Relaxed structures: GaB2P3

Films of GaB2P3 with (100) faces were cut to different thicknesses. Each has the bulk's composition, and bare surfaces. Indices refer to the conventional cell of the ordered crystal (Imm2). The in-plane lattice was held at the bulk's, and all atoms relaxed.

The (100) surface of GaB2P3 (Imm2), 5.1 Å film, relaxed in HSE06:
18
Lattice="10.2251 0 0 0 4.8923 0 0 0 16.3702" pbc="T T F"
P 0 3.327 6.189
P 3.117 3.804 6.396
P 7.108 3.804 6.396
Ga 5.113 2.638 6.672
B 1.648 2.617 6.87
B 8.577 2.617 6.87
P 5.113 0.824 8.185
P 1.863 1.199 8.185
P 8.363 1.199 8.185
Ga 0 4.684 8.185
B 3.386 4.759 8.185
B 6.839 4.759 8.185
B 1.648 2.617 9.5
B 8.577 2.617 9.5
Ga 5.113 2.638 9.698
P 3.117 3.804 9.974
P 7.108 3.804 9.974
P 0 3.327 10.181

The (100) surface of GaB2P3 (Imm2), 5.1 Å film, relaxed in PBEsol:
18
Lattice="10.1983 0 0 0 4.8796 0 0 0 16.3702" pbc="T T F"
P 0 3.297 6.181
P 3.102 3.802 6.415
P 7.097 3.802 6.415
Ga 5.099 2.657 6.686
B 1.633 2.623 6.911
B 8.566 2.623 6.911
P 5.099 0.844 8.185
P 1.849 1.18 8.185
P 8.349 1.18 8.185
Ga 0 4.606 8.185
B 3.393 4.74 8.185
B 6.805 4.74 8.185
B 1.633 2.623 9.459
B 8.566 2.623 9.459
Ga 5.099 2.657 9.685
P 3.102 3.802 9.955
P 7.097 3.802 9.955
P 0 3.297 10.189

The (100) surface of GaB2P3 (Imm2), 5.1 Å film, relaxed in r2SCAN:
18
Lattice="10.2419 0 0 0 4.8965 0 0 0 16.3702" pbc="T T F"
P 0 3.336 6.194
P 3.129 3.8 6.393
P 7.113 3.8 6.393
Ga 5.121 2.639 6.672
B 1.652 2.619 6.864
B 8.59 2.619 6.864
P 5.121 0.831 8.185
P 1.861 1.205 8.185
P 8.381 1.205 8.185
Ga 0 4.693 8.185
B 3.395 4.763 8.185
B 6.847 4.763 8.185
B 1.652 2.619 9.506
B 8.59 2.619 9.506
Ga 5.121 2.639 9.698
P 3.129 3.8 9.978
P 7.113 3.8 9.978
P 0 3.336 10.176

The (100) surface of GaB2P3 (Imm2), 6.7 Å film, relaxed in HSE06:
24
Lattice="10.2251 0 0 0 4.8923 0 0 0 18.0553" pbc="T T F"
P 0 3.303 6.233
P 3.107 3.822 6.41
P 7.118 3.822 6.41
Ga 5.113 2.693 6.709
B 1.667 2.632 6.927
B 8.558 2.632 6.927
P 5.113 0.867 8.103
Ga 0 4.774 8.086
B 3.381 4.826 8.146
B 6.844 4.826 8.146
P 1.879 1.248 8.24
P 8.346 1.248 8.24
P 3.234 3.694 9.816
P 6.991 3.694 9.816
B 1.732 2.379 9.909
B 8.494 2.379 9.909
Ga 5.113 2.328 9.97
P 0 3.313 9.953
B 3.446 0.186 11.129
B 6.78 0.186 11.129
Ga 0 0.246 11.346
P 2.006 1.376 11.645
P 8.219 1.376 11.645
P 5.113 0.856 11.823

The (100) surface of GaB2P3 (Imm2), 6.7 Å film, relaxed in PBEsol:
24
Lattice="10.1983 0 0 0 4.8796 0 0 0 18.0553" pbc="T T F"
P 0 3.289 6.231
P 3.093 3.821 6.418
P 7.106 3.821 6.418
Ga 5.099 2.697 6.738
B 1.663 2.624 6.93
B 8.535 2.624 6.93
P 5.099 0.861 8.112
Ga 0 4.756 8.081
P 1.877 1.242 8.236
P 8.322 1.242 8.236
B 3.376 4.81 8.154
B 6.823 4.81 8.154
P 3.223 3.681 9.819
P 6.976 3.681 9.819
B 1.723 2.37 9.902
B 8.475 2.37 9.902
P 0 3.3 9.943
Ga 5.099 2.317 9.975
B 3.436 0.184 11.125
B 6.762 0.184 11.125
Ga 0 0.258 11.318
P 2.007 1.381 11.637
P 8.192 1.381 11.637
P 5.099 0.849 11.824

The (100) surface of GaB2P3 (Imm2), 6.7 Å film, relaxed in r2SCAN:
24
Lattice="10.2419 0 0 0 4.8965 0 0 0 18.0553" pbc="T T F"
P 0 3.312 6.239
P 3.121 3.818 6.408
P 7.121 3.818 6.408
Ga 5.121 2.689 6.709
B 1.672 2.634 6.918
B 8.57 2.634 6.918
P 5.121 0.875 8.108
Ga 0 4.784 8.081
B 3.389 4.832 8.145
B 6.852 4.832 8.145
P 1.878 1.248 8.229
P 8.364 1.248 8.229
P 3.243 3.696 9.826
P 6.999 3.696 9.826
B 1.731 2.384 9.91
B 8.51 2.384 9.91
P 0 3.324 9.948
Ga 5.121 2.336 9.974
B 3.449 0.185 11.137
B 6.793 0.185 11.137
Ga 0 0.241 11.346
P 2 1.369 11.647
P 8.242 1.369 11.647
P 5.121 0.864 11.816

The (100) surface of GaB2P3 (Imm2), 8.4 Å film, relaxed in HSE06:
30
Lattice="10.2251 0 0 0 4.8923 0 0 0 19.7404" pbc="T T F"
P 0 3.306 6.186
P 3.113 3.847 6.435
P 7.113 3.847 6.435
Ga 5.113 2.698 6.71
B 1.663 2.657 6.912
B 8.562 2.657 6.912
Ga 0 4.791 8.045
P 5.113 0.86 8.091
P 1.874 1.262 8.223
P 8.351 1.262 8.223
B 3.364 4.835 8.192
B 6.861 4.835 8.192
B 1.717 2.397 9.87
Ga 5.113 2.384 9.87
B 8.508 2.397 9.87
P 0 3.355 9.87
P 3.212 3.744 9.87
P 7.013 3.744 9.87
P 1.874 1.262 11.517
P 8.351 1.262 11.517
B 3.364 4.835 11.548
B 6.861 4.835 11.548
P 5.113 0.86 11.65
Ga 0 4.791 11.695
B 1.663 2.657 12.829
B 8.562 2.657 12.829
Ga 5.113 2.698 13.03
P 3.113 3.847 13.305
P 7.113 3.847 13.305
P 0 3.306 13.554

The (100) surface of GaB2P3 (Imm2), 8.4 Å film, relaxed in PBEsol:
30
Lattice="10.1983 0 0 0 4.8796 0 0 0 19.7404" pbc="T T F"
P 0 3.294 6.183
P 3.097 3.848 6.443
P 7.101 3.848 6.443
Ga 5.099 2.706 6.743
B 1.657 2.652 6.918
B 8.541 2.652 6.918
Ga 0 4.768 8.045
P 5.099 0.851 8.1
P 1.869 1.257 8.222
P 8.329 1.257 8.222
B 3.355 4.819 8.202
B 6.843 4.819 8.202
B 1.709 2.384 9.87
Ga 5.099 2.382 9.87
B 8.489 2.384 9.87
P 0 3.343 9.87
P 3.199 3.731 9.87
P 6.999 3.731 9.87
P 1.869 1.257 11.518
P 8.329 1.257 11.518
B 3.355 4.819 11.539
B 6.843 4.819 11.539
P 5.099 0.851 11.64
Ga 0 4.768 11.695
B 1.657 2.652 12.822
B 8.541 2.652 12.822
Ga 5.099 2.706 12.997
P 3.097 3.848 13.297
P 7.101 3.848 13.297
P 0 3.294 13.558

The (100) surface of GaB2P3 (Imm2), 8.4 Å film, relaxed in r2SCAN:
30
Lattice="10.2419 0 0 0 4.8965 0 0 0 19.7404" pbc="T T F"
P 0 3.316 6.191
P 3.125 3.843 6.427
P 7.117 3.843 6.427
Ga 5.121 2.698 6.708
B 1.668 2.658 6.902
B 8.574 2.658 6.902
Ga 0 4.798 8.044
P 5.121 0.868 8.092
P 1.873 1.262 8.214
P 8.369 1.262 8.214
B 3.372 4.84 8.188
B 6.87 4.84 8.188
B 1.717 2.4 9.87
Ga 5.121 2.387 9.87
B 8.524 2.4 9.87
P 0 3.368 9.87
P 3.224 3.743 9.87
P 7.018 3.743 9.87
P 1.873 1.262 11.526
P 8.369 1.262 11.526
P 5.121 0.868 11.648
B 3.372 4.84 11.552
B 6.87 4.84 11.552
Ga 0 4.798 11.696
B 1.668 2.658 12.839
B 8.574 2.658 12.839
Ga 5.121 2.698 13.033
P 3.125 3.843 13.313
P 7.117 3.843 13.313
P 0 3.316 13.549

The (100) surface of GaB2P3 (Imm2), 10.1 Å film, relaxed in HSE06:
36
Lattice="10.2251 0 0 0 4.8923 0 0 0 21.4254" pbc="T T F"
P 0 3.308 6.193
P 3.103 3.852 6.443
P 7.122 3.852 6.443
Ga 5.113 2.709 6.694
B 1.658 2.662 6.929
B 8.567 2.662 6.929
Ga 0 4.797 8.049
P 5.113 0.87 8.053
P 1.872 1.274 8.249
P 8.353 1.274 8.249
B 3.361 4.854 8.189
B 6.864 4.854 8.189
Ga 5.113 2.407 9.825
B 1.735 2.405 9.91
B 8.49 2.405 9.91
P 0 3.347 9.867
P 3.214 3.753 9.857
P 7.011 3.753 9.857
B 3.377 4.852 11.515
B 6.848 4.852 11.515
P 5.113 0.901 11.558
P 1.899 1.307 11.569
P 8.326 1.307 11.569
Ga 0 4.853 11.6
B 1.751 2.408 13.236
B 8.474 2.408 13.236
P 3.24 3.72 13.177
P 6.985 3.72 13.177
Ga 5.113 2.351 13.377
P 0 3.316 13.373
B 3.455 0.216 14.496
B 6.771 0.216 14.496
Ga 0 0.263 14.732
P 2.009 1.406 14.982
P 8.216 1.406 14.982
P 5.113 0.862 15.232

The (100) surface of GaB2P3 (Imm2), 10.1 Å film, relaxed in PBEsol:
36
Lattice="10.1983 0 0 0 4.8796 0 0 0 21.4254" pbc="T T F"
P 0 3.298 6.193
P 3.089 3.854 6.457
P 7.109 3.854 6.457
Ga 5.099 2.713 6.729
B 1.652 2.658 6.939
B 8.547 2.658 6.939
P 5.099 0.861 8.067
Ga 0 4.775 8.052
B 3.353 4.84 8.204
B 6.845 4.84 8.204
P 1.867 1.27 8.251
P 8.332 1.27 8.251
Ga 5.099 2.404 9.829
B 1.729 2.394 9.912
B 8.469 2.394 9.912
P 0 3.333 9.87
P 3.201 3.739 9.86
P 6.997 3.739 9.86
B 3.37 4.834 11.513
B 6.828 4.834 11.513
P 5.099 0.894 11.556
P 1.898 1.3 11.565
P 8.3 1.3 11.565
Ga 0 4.844 11.597
B 1.746 2.4 13.221
B 8.452 2.4 13.221
P 3.233 3.71 13.175
P 6.966 3.71 13.175
Ga 5.099 2.335 13.374
P 0 3.3 13.358
B 3.448 0.218 14.487
B 6.751 0.218 14.487
Ga 0 0.273 14.696
P 2.01 1.414 14.968
P 8.188 1.414 14.968
P 5.099 0.858 15.232

The (100) surface of GaB2P3 (Imm2), 10.1 Å film, relaxed in r2SCAN:
36
Lattice="10.2419 0 0 0 4.8965 0 0 0 21.4254" pbc="T T F"
P 0 3.319 6.198
P 3.117 3.848 6.435
P 7.125 3.848 6.435
Ga 5.121 2.708 6.691
B 1.664 2.663 6.917
B 8.578 2.663 6.917
Ga 0 4.805 8.046
P 5.121 0.878 8.055
P 1.872 1.274 8.236
P 8.37 1.274 8.236
B 3.369 4.859 8.186
B 6.873 4.859 8.186
Ga 5.121 2.408 9.826
B 1.736 2.408 9.907
B 8.506 2.408 9.907
P 0 3.359 9.865
P 3.225 3.752 9.857
P 7.016 3.752 9.857
B 3.385 4.857 11.519
B 6.857 4.857 11.519
P 5.121 0.911 11.561
P 1.896 1.303 11.569
P 8.346 1.303 11.569
Ga 0 4.857 11.599
B 1.752 2.411 13.24
B 8.49 2.411 13.24
P 3.249 3.722 13.19
P 6.993 3.722 13.19
Ga 5.121 2.357 13.38
P 0 3.326 13.37
B 3.457 0.215 14.509
B 6.785 0.215 14.509
Ga 0 0.259 14.734
P 2.004 1.4 14.99
P 8.238 1.4 14.99
P 5.121 0.871 15.227
